Relaxed structures: AlP

In AlP, a fraction x of the Al atoms was replaced by In. Every composition used one cell of 8 atoms with 4 of these sites, and the atoms and the lattice relaxed.

Al3InP4 (P-43m), relaxed in r2SCAN (VASP):
{"group": "P-43m", "cell": {"a": 5.574}, "sites": [["Al", "3c", 0, 0.5, 0.5], ["In", "1a", 0, 0, 0], ["P", "4e", 0.2611, 0.2611, 0.7389]]}

AlInP2 (P-4m2), relaxed in LDA (VASP):
{"group": "P-4m2", "cell": {"a": 3.983, "c": 5.627}, "sites": [["Al", "1c", 0.5, 0.5, 0.5], ["In", "1a", 0, 0, 0], ["P", "2g", 0, 0.5, 0.2713]]}

AlIn3P4 (P-43m), relaxed in WC (SIESTA):
{"group": "P-43m", "cell": {"a": 5.805}, "sites": [["Al", "1b", 0.5, 0.5, 0.5], ["In", "3d", 0, 0, 0.5], ["P", "4e", 0.2612, 0.2612, 0.2612]]}

InP (F-43m), relaxed in WC (SIESTA):
{"group": "F-43m", "cell": {"a": 5.916}, "sites": [["In", "4a", 0, 0, 0], ["P", "4d", 0.25, 0.25, 0.75]]}
